Relaxed structures: InAl4P2As3

Films of InAl4P2As3 with (100) faces were cut to different thicknesses. Each has the bulk's composition, and bare surfaces. Indices refer to the conventional cell of the ordered crystal (Imm2). On the tetragonal axes of the simpler crystal in which Al and In aren't told apart, (100) is of the type {100}. The in-plane lattice was held at the bulk's, and all atoms relaxed.

InAl4P2As3 (Imm2), relaxed in HSE06 (our DFT code):
{"group": "Imm2", "cell": {"a": 4.016, "b": 4.016, "c": 28.407}, "sites": [["Al", "2b", 0, 0.5, 0.0085], ["Al", "2b", 0, 0.5, 0.1943], ["Al", "2b", 0, 0.5, 0.6015], ["Al", "2b", 0, 0.5, 0.7942], ["As", "2a", 0, 0, 0.2442], ["As", "2a", 0, 0, 0.4593], ["As", "2a", 0, 0, 0.8435], ["In", "2b", 0, 0.5, 0.4015], ["P", "2a", 0, 0, 0.0551], ["P", "2a", 0, 0, 0.6478]]}

InAl4P2As3 (Imm2), relaxed in PBEsol (Quantum ESPRESSO):
{"group": "Imm2", "cell": {"a": 4.012, "b": 4.012, "c": 28.332}, "sites": [["Al", "2b", 0, 0.5, 0.0087], ["Al", "2b", 0, 0.5, 0.1941], ["Al", "2b", 0, 0.5, 0.6014], ["Al", "2b", 0, 0.5, 0.7942], ["As", "2a", 0, 0, 0.2441], ["As", "2a", 0, 0, 0.4594], ["As", "2a", 0, 0, 0.8436], ["In", "2b", 0, 0.5, 0.4016], ["P", "2a", 0, 0, 0.0551], ["P", "2a", 0, 0, 0.6477]]}

The (100) surface of InAl4P2As3 (Imm2), 4.0 Å film, relaxed in HSE06 (our DFT code):
20
Lattice="4.0157 0 0 0 28.4072 0 0 0 15.0057" pbc="T T F"
As 0 1.695 5.308
As 0 7.386 5.631
In 2.008 2.756 6.511
P 0 23.983 6.628
Al 2.008 8.227 6.709
Al 0 28.179 6.73
As 0 18.872 6.76
Al 2.008 25.1 7.056
Al 0 5.619 7.238
P 0 13.117 7.449
P 2.008 27.321 7.557
Al 2.008 19.822 7.767
Al 0 10.896 7.949
As 2.008 4.669 8.245
Al 2.008 13.975 8.275
Al 0 22.43 8.297
P 2.008 9.78 8.378
In 0 16.959 8.494
As 2.008 21.589 9.374
As 2.008 15.899 9.698

The (100) surface of InAl4P2As3 (Imm2), 4.0 Å film, relaxed in PBEsol (Quantum ESPRESSO):
20
Lattice="4.012 0 0 0 28.3319 0 0 0 15.0057" pbc="T T F"
As 0 1.699 5.86
As 0 7.321 5.892
As 0 18.932 6.311
P 0 24.005 6.45
Al 2.006 8.173 6.987
P 0 12.967 6.994
In 2.006 2.768 7.057
Al 2.006 25.029 7.113
Al 0 28.048 7.217
Al 2.006 19.801 7.412
Al 0 5.635 7.594
Al 2.006 13.882 7.789
Al 0 10.863 7.893
In 0 16.933 7.949
Al 0 22.339 8.019
P 2.006 27.133 8.012
P 2.006 9.839 8.556
As 2.006 4.766 8.695
As 2.006 15.865 9.146
As 2.006 21.487 9.114

The (100) surface of InAl4P2As3 (Imm2), 4.0 Å film, relaxed in r2SCAN (our DFT code):
20
Lattice="4.0145 0 0 0 28.4181 0 0 0 15.0057" pbc="T T F"
As 0 1.789 5.339
As 0 7.248 5.677
In 2.007 2.8 6.588
As 0 18.853 6.607
Al 2.007 8.156 6.685
P 0 24.012 6.746
Al 0 28.249 6.707
Al 2.007 25.134 7.123
Al 0 5.576 7.377
P 0 13.169 7.499
P 2.007 27.378 7.506
Al 2.007 19.785 7.628
Al 0 10.925 7.883
P 2.007 9.803 8.26
Al 2.007 14.04 8.299
Al 0 22.365 8.321
As 2.007 4.644 8.398
In 0 17.009 8.418
As 2.007 21.457 9.329
As 2.007 15.998 9.667

The (100) surface of InAl4P2As3 (Imm2), 6.0 Å film, relaxed in HSE06 (our DFT code):
30
Lattice="4.0157 0 0 0 28.4072 0 0 0 17.0114" pbc="T T F"
As 0 18.63 6.145
As 0 1.108 6.238
As 0 7.238 6.286
P 0 12.68 6.402
P 0 24.216 6.405
In 2.008 2.592 6.805
Al 2.008 19.812 6.825
Al 2.008 8.439 6.908
Al 2.008 13.795 6.896
Al 2.008 25.32 6.925
Al 0 0.034 8.506
As 2.008 4.611 8.506
Al 0 6.075 8.506
P 2.008 10.177 8.506
Al 0 11.53 8.506
As 2.008 15.638 8.506
In 0 17.34 8.506
As 2.008 21.597 8.506
Al 0 23.063 8.506
P 2.008 27.076 8.506
Al 2.008 8.439 10.104
Al 2.008 13.795 10.116
Al 2.008 25.32 10.086
In 2.008 2.592 10.207
Al 2.008 19.812 10.186
P 0 12.68 10.61
P 0 24.216 10.607
As 0 7.238 10.726
As 0 1.108 10.773
As 0 18.63 10.866

The (100) surface of InAl4P2As3 (Imm2), 6.0 Å film, relaxed in PBEsol (Quantum ESPRESSO):
30
Lattice="4.012 0 0 0 28.3319 0 0 0 17.0114" pbc="T T F"
As 0 18.567 6.132
As 0 1.092 6.227
As 0 7.208 6.269
P 0 12.636 6.388
P 0 24.141 6.387
In 2.006 2.573 6.828
Al 2.006 19.754 6.838
Al 2.006 8.412 6.923
Al 2.006 13.753 6.913
Al 2.006 25.244 6.939
Al 0 0.049 8.506
As 2.006 4.611 8.506
Al 0 6.082 8.506
P 2.006 10.166 8.506
Al 0 11.519 8.506
As 2.006 15.617 8.506
In 0 17.325 8.506
As 2.006 21.556 8.506
Al 0 23.027 8.506
P 2.006 27.016 8.506
Al 2.006 8.412 10.089
Al 2.006 13.753 10.099
Al 2.006 25.244 10.072
In 2.006 2.573 10.184
Al 2.006 19.754 10.173
P 0 12.636 10.623
P 0 24.141 10.624
As 0 7.208 10.742
As 0 1.092 10.784
As 0 18.567 10.879

The (100) surface of InAl4P2As3 (Imm2), 6.0 Å film, relaxed in r2SCAN (our DFT code):
30
Lattice="4.0145 0 0 0 28.4181 0 0 0 17.0114" pbc="T T F"
As 0 18.643 6.145
As 0 1.104 6.242
As 0 7.247 6.289
P 0 12.693 6.403
P 0 24.221 6.405
In 2.007 2.59 6.806
Al 2.007 19.821 6.817
Al 2.007 8.445 6.901
Al 2.007 13.807 6.891
Al 2.007 25.325 6.919
Al 0 0.026 8.506
As 2.007 4.617 8.506
Al 0 6.077 8.506
P 2.007 10.18 8.506
Al 0 11.535 8.506
As 2.007 15.644 8.506
In 0 17.352 8.506
As 2.007 21.596 8.506
Al 0 23.061 8.506
P 2.007 27.078 8.506
Al 2.007 8.445 10.11
Al 2.007 13.807 10.121
Al 2.007 25.325 10.092
In 2.007 2.59 10.205
Al 2.007 19.821 10.194
P 0 12.693 10.608
P 0 24.221 10.606
As 0 7.247 10.722
As 0 1.104 10.769
As 0 18.643 10.867

The (100) surface of InAl4P2As3 (Imm2), 8.0 Å film, relaxed in HSE06 (our DFT code):
40
Lattice="4.0157 0 0 0 28.4072 0 0 0 19.0171" pbc="T T F"
As 0 18.67 6.103
As 0 1.055 6.186
As 0 7.289 6.232
P 0 12.662 6.421
P 0 24.208 6.437
In 2.008 2.477 6.905
Al 2.008 19.776 6.919
Al 2.008 8.4 7.013
Al 2.008 13.727 7.016
Al 2.008 25.257 7.066
Al 0 5.966 8.303
In 0 17.233 8.324
Al 0 11.448 8.439
Al 0 22.962 8.432
Al 0 28.352 8.379
As 2.008 4.545 8.465
P 2.008 10.121 8.587
As 2.008 15.576 8.571
As 2.008 21.526 8.601
P 2.008 27.025 8.586
As 0 1.373 10.446
As 0 7.323 10.416
P 0 12.821 10.431
P 0 24.325 10.43
Al 2.008 8.758 10.585
Al 2.008 14.149 10.638
As 0 18.748 10.552
Al 2.008 25.652 10.578
In 2.008 3.029 10.693
Al 2.008 20.17 10.714
Al 0 11.054 11.951
Al 0 22.603 12.004
Al 0 27.931 12.001
Al 0 5.572 12.098
In 0 16.68 12.112
P 2.008 10.004 12.58
P 2.008 26.866 12.596
As 2.008 15.259 12.831
As 2.008 21.492 12.785
As 2.008 4.467 12.914

The (100) surface of InAl4P2As3 (Imm2), 8.0 Å film, relaxed in PBEsol (Quantum ESPRESSO):
40
Lattice="4.012 0 0 0 28.3319 0 0 0 19.0171" pbc="T T F"
As 0 18.606 6.082
As 0 1.05 6.187
As 0 7.262 6.218
P 0 12.607 6.407
P 0 24.147 6.418
In 2.006 2.46 6.947
Al 2.006 19.707 6.93
Al 2.006 8.366 7.04
Al 2.006 13.67 7.034
Al 2.006 25.188 7.088
Al 0 5.966 8.305
In 0 17.2 8.316
Al 0 11.421 8.441
Al 0 22.913 8.42
Al 0 28.288 8.388
As 2.006 4.544 8.483
P 2.006 10.102 8.601
As 2.006 15.545 8.566
As 2.006 21.477 8.598
P 2.006 26.966 8.598
As 0 7.311 10.42
P 0 12.8 10.419
P 0 24.267 10.417
As 0 1.379 10.451
As 0 18.71 10.534
Al 2.006 8.747 10.597
Al 2.006 14.122 10.629
Al 2.006 25.587 10.577
In 2.006 3.034 10.701
Al 2.006 20.132 10.712
Al 0 11.022 11.929
Al 0 22.532 11.977
Al 0 27.836 11.983
Al 0 5.541 12.088
In 0 16.626 12.07
P 2.006 9.981 12.599
P 2.006 26.773 12.61
As 2.006 15.216 12.83
As 2.006 21.428 12.799
As 2.006 4.44 12.936

The (100) surface of InAl4P2As3 (Imm2), 8.0 Å film, relaxed in r2SCAN (our DFT code):
40
Lattice="4.0145 0 0 0 28.4181 0 0 0 19.0171" pbc="T T F"
As 0 18.678 6.104
As 0 1.053 6.196
As 0 7.292 6.24
P 0 12.667 6.424
P 0 24.221 6.438
In 2.007 2.48 6.905
Al 2.007 19.784 6.908
Al 2.007 8.407 7.001
Al 2.007 13.736 7.004
Al 2.007 25.273 7.053
Al 0 5.971 8.31
In 0 17.241 8.327
Al 0 11.448 8.441
Al 0 22.966 8.429
Al 0 28.362 8.386
As 2.007 4.552 8.463
P 2.007 10.119 8.584
As 2.007 15.579 8.562
As 2.007 21.531 8.589
P 2.007 27.033 8.583
As 0 7.322 10.428
P 0 12.823 10.434
P 0 24.328 10.433
As 0 1.37 10.455
Al 2.007 8.757 10.588
Al 2.007 14.153 10.631
As 0 18.761 10.554
Al 2.007 25.657 10.576
In 2.007 3.032 10.691
Al 2.007 20.18 10.707
Al 0 11.064 11.964
Al 0 22.616 12.016
Al 0 27.945 12.013
Al 0 5.575 12.11
In 0 16.689 12.112
P 2.007 10.012 12.579
P 2.007 26.876 12.593
As 2.007 15.262 12.821
As 2.007 21.501 12.777
As 2.007 4.469 12.913
